Relaxed structures: MgHg5SeTe5

The amount of Tl in MgHg5SeTe5 was varied, by putting it in place of one Hg atom (site 4 of 5) in cells of 48, 24 and 12 atoms. In each cell the atoms and the lattice relaxed.

MgHg5SeTe5 (Cm), relaxed in PBEsol:
{"group": "Cm", "cell": {"a": 19.695, "b": 4.565, "c": 9.117, "beta": 103.37}, "sites": [["Hg", "2a", 0.0021, 0, 0.5091], ["Hg", "2a", 0.1592, 0.5, 0.834], ["Hg", "2a", 0.166, 0.5, 0.3319], ["Hg", "2a", 0.331, 0, 0.673], ["Hg", "2a", 0.3365, 0, 0.1661], ["Mg", "2a", 0.0055, 0, 0.9841], ["Se", "2a", 0.0829, 0, 0.791], ["Te", "2a", 0.081, 0, 0.287], ["Te", "2a", 0.2461, 0.5, 0.6284], ["Te", "2a", 0.2502, 0.5, 0.1222], ["Te", "2a", 0.4168, 0, 0.4647], ["Te", "2a", 0.4226, 0, 0.9586]]}

MgHg5SeTe5 (Cm), relaxed in r2SCAN+D3(BJ):
{"group": "Cm", "cell": {"a": 19.74, "b": 4.577, "c": 9.132, "beta": 103.32}, "sites": [["Hg", "2a", 0.1624, 0.5, 0.8343], ["Hg", "2a", 0.1697, 0.5, 0.3262], ["Hg", "2a", 0.3334, 0, 0.669], ["Hg", "2a", 0.3418, 0, 0.165], ["Hg", "2a", 0.4976, 0.5, 0.4919], ["Mg", "2a", 0.4947, 0.5, 0.0153], ["Se", "2a", 0.4181, 0.5, 0.2074], ["Te", "2a", 0.0762, 0.5, 0.0421], ["Te", "2a", 0.0832, 0.5, 0.5346], ["Te", "2a", 0.2491, 0, 0.8786], ["Te", "2a", 0.2547, 0, 0.371], ["Te", "2a", 0.419, 0.5, 0.7147]]}

MgHg5SeTe5 (Cm), relaxed in HSE06:
{"group": "Cm", "cell": {"a": 19.827, "b": 4.601, "c": 9.167, "beta": 103.36}, "sites": [["Hg", "2a", 0.1631, 0.5, 0.8345], ["Hg", "2a", 0.1693, 0.5, 0.3265], ["Hg", "2a", 0.3348, 0, 0.6695], ["Hg", "2a", 0.3398, 0, 0.1662], ["Hg", "2a", 0.4979, 0.5, 0.4908], ["Mg", "2a", 0.495, 0.5, 0.0149], ["Se", "2a", 0.4175, 0.5, 0.2066], ["Te", "2a", 0.0771, 0.5, 0.0419], ["Te", "2a", 0.083, 0.5, 0.535], ["Te", "2a", 0.2495, 0, 0.8776], ["Te", "2a", 0.254, 0, 0.3727], ["Te", "2a", 0.4192, 0.5, 0.7138]]}

Tl substituting for Hg (site 4 of 5) in MgHg5SeTe5 (Cm), 5% Tl, relaxed in r2SCAN:
48
Lattice="7.8787 2.315 8.9646 9.9754 -6.9184 -0.0031 2.103 9.2248 -8.9573" pbc="T T T"
Hg 8.452 4.587 -7.531
Te 13.088 2.309 -6.398
Hg 4.723 6.93 -5.983
Te 9.439 -0.022 -4.795
Te 9.38 4.535 -4.831
Hg 11.064 -2.311 -4.393
Hg 11.043 2.276 -4.402
Tl 11.104 6.931 -4.324
Te 5.663 2.29 -3.32
Te 15.63 4.629 -3.324
Te 5.684 6.917 -3.321
Hg 7.267 -0.01 -2.948
Hg 7.261 4.592 -2.921
Hg 7.243 9.239 -2.916
Se 12.055 -2.298 -1.867
Se 12.031 2.294 -1.86
Se 12.12 6.935 -1.664
Hg 13.49 0.003 -1.479
Hg 3.496 2.313 -1.473
Hg 13.493 4.556 -1.445
Te 8.528 -4.61 -0.401
Te 8.545 0.004 -0.409
Te 8.539 4.622 -0.386
Te 8.55 9.236 -0.393
Mg 10.107 -2.305 -0.183
Mg 10.105 2.314 -0.133
Mg 10.102 6.927 -0.065
Te 4.765 -2.292 1.118
Te 14.746 0.018 1.072
Te 4.762 2.308 1.071
Te 14.728 4.581 1.105
Hg 6.403 0.009 1.446
Hg 16.399 2.304 1.484
Hg 6.376 4.617 1.472
Te 11.092 -2.297 2.46
Te 10.988 2.316 2.562
Te 11.013 6.928 2.6
Hg 12.63 -4.642 2.953
Hg 12.633 0.042 2.954
Hg 12.606 4.612 2.98
Te 7.281 0.109 4.15
Te 7.332 4.643 4.155
Hg 8.959 2.359 4.568
Te 13.544 0.002 5.632
Hg 15.152 -2.306 6.015
Se 9.936 2.326 7.112
Hg 11.419 0.071 7.525
Mg 8.005 2.321 8.832

Tl substituting for Hg (site 4 of 5) in MgHg5SeTe5 (Cm), 5% Tl, relaxed in PBEsol:
48
Lattice="7.8152 2.296 8.8822 9.896 -6.8586 -0.0047 2.088 9.1455 -8.8758" pbc="T T T"
Hg 8.375 4.551 -7.452
Te 12.989 2.289 -6.33
Hg 4.685 6.867 -5.925
Te 9.365 -0.015 -4.76
Te 9.31 4.488 -4.785
Hg 10.965 -2.286 -4.356
Hg 10.967 2.252 -4.353
Tl 10.979 6.878 -4.314
Te 5.632 2.27 -3.288
Te 15.529 4.586 -3.292
Te 5.647 6.858 -3.291
Hg 7.227 -0.006 -2.922
Hg 7.208 4.557 -2.897
Hg 7.203 9.15 -2.888
Se 11.977 -2.277 -1.867
Se 11.963 2.274 -1.855
Se 12.029 6.875 -1.706
Hg 13.388 -0.002 -1.47
Hg 3.477 2.295 -1.465
Hg 13.395 4.531 -1.449
Te 8.444 -4.569 -0.39
Te 8.46 0.006 -0.394
Te 8.453 4.583 -0.376
Te 8.464 9.157 -0.378
Mg 10.032 -2.284 -0.18
Mg 10.032 2.296 -0.137
Mg 10.029 6.868 -0.076
Te 4.713 -2.279 1.101
Te 14.62 0.014 1.066
Te 4.712 2.293 1.068
Te 14.6 4.551 1.093
Hg 6.321 0.006 1.431
Hg 16.238 2.289 1.47
Hg 6.313 4.576 1.467
Te 10.997 -2.278 2.467
Te 10.907 2.298 2.549
Te 10.926 6.869 2.583
Hg 12.524 -4.603 2.941
Hg 12.53 0.041 2.939
Hg 12.505 4.576 2.96
Te 7.22 0.121 4.103
Te 7.279 4.6 4.115
Hg 8.897 2.342 4.533
Te 13.454 0.007 5.582
Hg 15.043 -2.283 5.955
Se 9.882 2.305 7.034
Hg 11.329 0.053 7.436
Mg 7.946 2.302 8.745

Tl substituting for Hg (site 4 of 5) in MgHg5SeTe5 (Cm), 5% Tl, relaxed in HSE06:
48
Lattice="7.8838 2.3362 8.9795 9.966 -6.8854 -0.014 2.1073 9.1757 -8.9403" pbc="T T T"
Hg 8.437 4.56 -7.518
Te 13.085 2.302 -6.379
Hg 4.731 6.899 -5.96
Te 9.436 -0.016 -4.805
Te 9.379 4.52 -4.824
Hg 11.054 -2.291 -4.391
Hg 11.046 2.281 -4.384
Tl 11.095 6.908 -4.315
Te 5.674 2.286 -3.323
Te 15.643 4.63 -3.317
Te 5.705 6.904 -3.31
Hg 7.291 0.005 -2.943
Hg 7.278 4.587 -2.906
Hg 7.279 9.226 -2.897
Se 12.054 -2.287 -1.873
Se 12.038 2.293 -1.85
Se 12.115 6.914 -1.665
Hg 13.503 0.013 -1.492
Hg 3.516 2.303 -1.482
Hg 13.513 4.564 -1.443
Te 8.502 -4.598 -0.4
Te 8.522 0 -0.391
Te 8.524 4.602 -0.364
Te 8.537 9.201 -0.358
Mg 10.105 -2.303 -0.178
Mg 10.107 2.298 -0.114
Mg 10.109 6.898 -0.034
Te 4.747 -2.284 1.11
Te 14.726 0.026 1.078
Te 4.746 2.308 1.079
Te 14.715 4.579 1.121
Hg 6.378 0.023 1.454
Hg 16.375 2.312 1.498
Hg 6.37 4.61 1.489
Te 11.079 -2.266 2.474
Te 10.987 2.327 2.587
Te 11.017 6.927 2.633
Hg 12.615 -4.597 2.956
Hg 12.631 0.062 2.971
Hg 12.607 4.618 3.001
Te 7.289 0.128 4.146
Te 7.336 4.647 4.165
Hg 8.964 2.382 4.593
Te 13.557 0.042 5.637
Hg 15.165 -2.253 6.024
Se 9.945 2.337 7.127
Hg 11.432 0.085 7.521
Mg 8.01 2.325 8.857

Tl substituting for Hg (site 4 of 5) in MgHg5SeTe5 (Cm), 10% Tl, relaxed in r2SCAN:
24
Lattice="-0.0019 -9.2488 -0.0025 -9.996 2.3101 -0.003 2.1022 4.6224 -9.0112" pbc="T T T"
Te -3.107 0.001 -7.9
Te -3.129 4.62 -7.92
Hg -1.492 -2.322 -7.592
Hg -1.488 2.317 -7.563
Te -6.785 2.314 -6.565
Te -6.864 -2.315 -6.407
Hg -5.237 -4.619 -6.022
Hg -5.246 -0.008 -6.036
Te -0.631 -2.43 -4.877
Te -0.616 2.419 -4.861
Hg -8.88 -2.315 -4.408
Tl -8.908 2.299 -4.365
Te -4.33 0.006 -3.354
Te -4.352 -4.629 -3.335
Hg -2.734 -6.933 -2.959
Hg -2.746 -2.313 -2.972
Se -7.915 -2.314 -1.884
Se -7.874 2.309 -1.673
Hg -6.464 -4.606 -1.436
Hg -6.459 -0.032 -1.447
Te -1.436 -6.937 -0.424
Te -1.455 -2.308 -0.426
Mg -9.866 -2.306 -0.199
Mg -9.881 2.305 -0.066

Tl substituting for Hg (site 4 of 5) in MgHg5SeTe5 (Cm), 10% Tl, relaxed in PBEsol:
24
Lattice="-0.0014 -9.1699 -0.0023 -9.9191 2.2909 -0.0012 2.0874 4.5831 -8.9257" pbc="T T T"
Te -3.097 -0.003 -7.83
Te -3.116 4.581 -7.844
Hg -1.5 -2.302 -7.509
Hg -1.505 2.293 -7.485
Te -6.729 2.293 -6.476
Te -6.801 -2.294 -6.339
Hg -5.195 -4.577 -5.952
Hg -5.199 -0.01 -5.963
Te -0.625 -2.417 -4.828
Te -0.612 2.408 -4.815
Hg -8.801 -2.295 -4.362
Tl -8.865 2.283 -4.351
Te -4.298 -4.588 -3.3
Te -4.278 0.005 -3.315
Hg -2.7 -6.875 -2.923
Hg -2.71 -2.293 -2.931
Se -7.829 -2.292 -1.873
Se -7.806 2.291 -1.706
Hg -6.412 -4.573 -1.444
Hg -6.406 -0.018 -1.446
Te -1.441 -6.877 -0.404
Te -1.46 -2.29 -0.403
Mg -9.783 -2.286 -0.193
Mg -9.798 2.285 -0.075

Tl substituting for Hg (site 4 of 5) in MgHg5SeTe5 (Cm), 10% Tl, relaxed in HSE06:
24
Lattice="0.0018 -9.2349 -0.0016 -10.0034 2.3107 -0.0108 2.0949 4.6155 -8.9942" pbc="T T T"
Te -3.124 0 -7.89
Te -3.155 4.617 -7.912
Hg -1.516 -2.32 -7.574
Hg -1.522 2.321 -7.554
Te -6.8 2.308 -6.534
Te -6.866 -2.306 -6.399
Hg -5.254 -4.609 -6.009
Hg -5.251 -0.006 -6.016
Te -0.623 -2.433 -4.869
Te -0.618 2.431 -4.86
Hg -8.872 -2.305 -4.395
Tl -8.958 2.309 -4.393
Te -4.34 -4.619 -3.335
Te -4.313 0.004 -3.348
Hg -2.729 -2.313 -2.955
Hg -2.722 -6.917 -2.95
Se -7.907 -2.309 -1.882
Se -7.889 2.306 -1.724
Hg -6.458 -4.612 -1.45
Hg -6.458 -0.013 -1.463
Te -1.445 -6.928 -0.413
Te -1.461 -2.307 -0.41
Mg -9.867 -2.302 -0.194
Mg -9.881 2.306 -0.08

Tl substituting for Hg (site 4 of 5) in MgHg5SeTe5 (Cm), 20% Tl, relaxed in r2SCAN:
12
Lattice="-0.0001 4.631 -0.0001 2.1154 0.0001 -9.0897 -10.0695 -2.3154 -0.0049" pbc="T T T"
Te -3.1 0.001 -7.965
Hg -1.474 2.316 -7.641
Te -6.814 2.315 -6.648
Hg -5.244 0 -6.108
Te -0.686 2.316 -4.911
Tl -8.872 2.316 -4.397
Te -4.437 0 -3.384
Hg -2.822 2.316 -3.02
Se -7.941 2.315 -1.671
Hg -6.495 0 -1.387
Te -1.495 2.315 -0.471
Mg -10.002 2.316 -0.153

Tl substituting for Hg (site 4 of 5) in MgHg5SeTe5 (Cm), 20% Tl, relaxed in PBEsol:
12
Lattice="0.0001 4.5924 0.0001 2.0957 -0.0001 -8.9946 -9.9946 -2.2964 -0.0092" pbc="T T T"
Te -3.1 -0.001 -7.886
Hg -1.501 2.295 -7.564
Te -6.762 2.296 -6.558
Hg -5.21 0 -6.026
Te -0.68 2.296 -4.867
Tl -8.825 2.296 -4.366
Te -4.376 0 -3.344
Hg -2.78 2.296 -2.979
Se -7.866 2.296 -1.687
Hg -6.442 0 -1.402
Te -1.497 2.296 -0.45
Mg -9.92 2.296 -0.156

Tl substituting for Hg (site 4 of 5) in MgHg5SeTe5 (Cm), 20% Tl, relaxed in r2SCAN+D3(BJ):
12
Lattice="0 4.6017 0 2.101 -0.0001 -9.039 -9.9952 -2.3008 -0.0035" pbc="T T T"
Te -3.068 0 -7.912
Hg -1.449 2.301 -7.588
Te -6.77 2.301 -6.624
Hg -5.208 0 -6.076
Te -0.666 2.301 -4.874
Tl -8.786 2.301 -4.366
Te -4.417 0 -3.366
Hg -2.81 2.301 -3.015
Se -7.88 2.301 -1.653
Hg -6.45 0 -1.365
Te -1.49 2.301 -0.48
Mg -9.942 2.301 -0.16

Tl substituting for Hg (site 4 of 5) in MgHg5SeTe5 (Cm), 20% Tl, relaxed in HSE06:
12
Lattice="0 4.6067 0 2.1094 0 -9.0837 -10.0977 -2.3034 -0.018" pbc="T T T"
Te -3.14 0 -7.974
Hg -1.51 2.303 -7.654
Te -6.837 2.303 -6.636
Hg -5.263 0 -6.097
Te -0.714 2.304 -4.929
Tl -8.921 2.304 -4.418
Te -4.432 0 -3.383
Hg -2.811 2.303 -3.002
Se -7.96 2.303 -1.7
Hg -6.506 0 -1.409
Te -1.504 2.303 -0.458
Mg -10.009 2.303 -0.155
